Relaxed structures: CuAlO2

A uniaxial stress strained CuAlO2 along [0001]. Positive strain is tensile. The atoms and the rest of the lattice relaxed, so that the only stress is the imposed one.

CuAlO2 (R-3m), relaxed in HSE06 (VASP):
{"group": "R-3m", "cell": {"a": 2.852, "c": 16.955}, "sites": [["Al", "3b", 0, 0, 0.5], ["Cu", "3a", 0, 0, 0], ["O", "6c", 0, 0, 0.11]]}

CuAlO2 (R-3m), relaxed in LAK (VASP):
{"group": "R-3m", "cell": {"a": 2.866, "c": 17.152}, "sites": [["Al", "3b", 0, 0, 0.5], ["Cu", "3a", 0, 0, 0], ["O", "6c", 0, 0, 0.1104]]}

CuAlO2 (R-3m), -2% uniaxial strain along [0001], relaxed in HSE06 (VASP):
{"group": "R-3m", "cell": {"a": 2.866, "c": 16.616}, "sites": [["Al", "3b", 0, 0, 0.5], ["Cu", "3a", 0, 0, 0], ["O", "6c", 0, 0, 0.1103]]}

CuAlO2 (R-3m), -2% uniaxial strain along [0001], relaxed in PBEsol (GPAW):
{"group": "R-3m", "cell": {"a": 2.873, "c": 16.672}, "sites": [["Al", "3b", 0, 0, 0.5], ["Cu", "3a", 0, 0, 0], ["O", "6c", 0, 0, 0.1101]]}

CuAlO2 (R-3m), -2% uniaxial strain along [0001], relaxed in LDA (VASP):
{"group": "R-3m", "cell": {"a": 2.841, "c": 16.435}, "sites": [["Al", "3b", 0, 0, 0.5], ["Cu", "3a", 0, 0, 0], ["O", "6c", 0, 0, 0.1098]]}

CuAlO2 (R-3m), -2% uniaxial strain along [0001], relaxed in LAK (VASP):
{"group": "R-3m", "cell": {"a": 2.879, "c": 16.809}, "sites": [["Al", "3b", 0, 0, 0.5], ["Cu", "3a", 0, 0, 0], ["O", "6c", 0, 0, 0.1107]]}

CuAlO2 (R-3m), -1% uniaxial strain along [0001], relaxed in HSE06 (VASP):
{"group": "R-3m", "cell": {"a": 2.859, "c": 16.785}, "sites": [["Al", "3b", 0, 0, 0.5], ["Cu", "3a", 0, 0, 0], ["O", "6c", 0, 0, 0.1101]]}

CuAlO2 (R-3m), -1% uniaxial strain along [0001], relaxed in PBEsol (GPAW):
{"group": "R-3m", "cell": {"a": 2.865, "c": 16.842}, "sites": [["Al", "3b", 0, 0, 0.5], ["Cu", "3a", 0, 0, 0], ["O", "6c", 0, 0, 0.1099]]}

CuAlO2 (R-3m), -1% uniaxial strain along [0001], relaxed in LDA (VASP):
{"group": "R-3m", "cell": {"a": 2.832, "c": 16.603}, "sites": [["Al", "3b", 0, 0, 0.5], ["Cu", "3a", 0, 0, 0], ["O", "6c", 0, 0, 0.1096]]}

CuAlO2 (R-3m), -1% uniaxial strain along [0001], relaxed in LAK (VASP):
{"group": "R-3m", "cell": {"a": 2.872, "c": 16.981}, "sites": [["Al", "3b", 0, 0, 0.5], ["Cu", "3a", 0, 0, 0], ["O", "6c", 0, 0, 0.1106]]}

CuAlO2 (R-3m), +1% uniaxial strain along [0001], relaxed in HSE06 (VASP):
{"group": "R-3m", "cell": {"a": 2.846, "c": 17.125}, "sites": [["Al", "3b", 0, 0, 0.5], ["Cu", "3a", 0, 0, 0], ["O", "6c", 0, 0, 0.1099]]}

CuAlO2 (R-3m), +1% uniaxial strain along [0001], relaxed in PBEsol (GPAW):
{"group": "R-3m", "cell": {"a": 2.85, "c": 17.183}, "sites": [["Al", "3b", 0, 0, 0.5], ["Cu", "3a", 0, 0, 0], ["O", "6c", 0, 0, 0.1096]]}

CuAlO2 (R-3m), +1% uniaxial strain along [0001], relaxed in LDA (VASP):
{"group": "R-3m", "cell": {"a": 2.818, "c": 16.938}, "sites": [["Al", "3b", 0, 0, 0.5], ["Cu", "3a", 0, 0, 0], ["O", "6c", 0, 0, 0.1093]]}

CuAlO2 (R-3m), +1% uniaxial strain along [0001], relaxed in LAK (VASP):
{"group": "R-3m", "cell": {"a": 2.86, "c": 17.324}, "sites": [["Al", "3b", 0, 0, 0.5], ["Cu", "3a", 0, 0, 0], ["O", "6c", 0, 0, 0.1104]]}

CuAlO2 (R-3m), +2% uniaxial strain along [0001], relaxed in HSE06 (VASP):
{"group": "R-3m", "cell": {"a": 2.841, "c": 17.294}, "sites": [["Al", "3b", 0, 0, 0.5], ["Cu", "3a", 0, 0, 0], ["O", "6c", 0, 0, 0.1098]]}

CuAlO2 (R-3m), +2% uniaxial strain along [0001], relaxed in PBEsol (GPAW):
{"group": "R-3m", "cell": {"a": 2.844, "c": 17.353}, "sites": [["Al", "3b", 0, 0, 0.5], ["Cu", "3a", 0, 0, 0], ["O", "6c", 0, 0, 0.1095]]}

CuAlO2 (R-3m), +2% uniaxial strain along [0001], relaxed in LDA (VASP):
{"group": "R-3m", "cell": {"a": 2.811, "c": 17.106}, "sites": [["Al", "3b", 0, 0, 0.5], ["Cu", "3a", 0, 0, 0], ["O", "6c", 0, 0, 0.1091]]}

CuAlO2 (R-3m), +2% uniaxial strain along [0001], relaxed in LAK (VASP):
{"group": "R-3m", "cell": {"a": 2.855, "c": 17.496}, "sites": [["Al", "3b", 0, 0, 0.5], ["Cu", "3a", 0, 0, 0], ["O", "6c", 0, 0, 0.1104]]}

CuAlO2 (R-3m), +2% uniaxial strain along [0001], other dimensions held, relaxed in HSE06 (VASP):
{"group": "R-3m", "cell": {"a": 2.852, "c": 17.294}, "sites": [["Al", "3b", 0, 0, 0.5], ["Cu", "3a", 0, 0, 0], ["O", "6c", 0, 0, 0.1099]]}

CuAlO2 (R-3m), +2% uniaxial strain along [0001], other dimensions held, relaxed in PBEsol (GPAW):
{"group": "R-3m", "cell": {"a": 2.857, "c": 17.353}, "sites": [["Al", "3b", 0, 0, 0.5], ["Cu", "3a", 0, 0, 0], ["O", "6c", 0, 0, 0.1096]]}

CuAlO2 (R-3m), +2% uniaxial strain along [0001], other dimensions held, relaxed in LDA (VASP):
{"group": "R-3m", "cell": {"a": 2.825, "c": 17.106}, "sites": [["Al", "3b", 0, 0, 0.5], ["Cu", "3a", 0, 0, 0], ["O", "6c", 0, 0, 0.1093]]}

CuAlO2 (R-3m), +2% uniaxial strain along [0001], other dimensions held, relaxed in LAK (VASP):
{"group": "R-3m", "cell": {"a": 2.866, "c": 17.496}, "sites": [["Al", "3b", 0, 0, 0.5], ["Cu", "3a", 0, 0, 0], ["O", "6c", 0, 0, 0.1104]]}
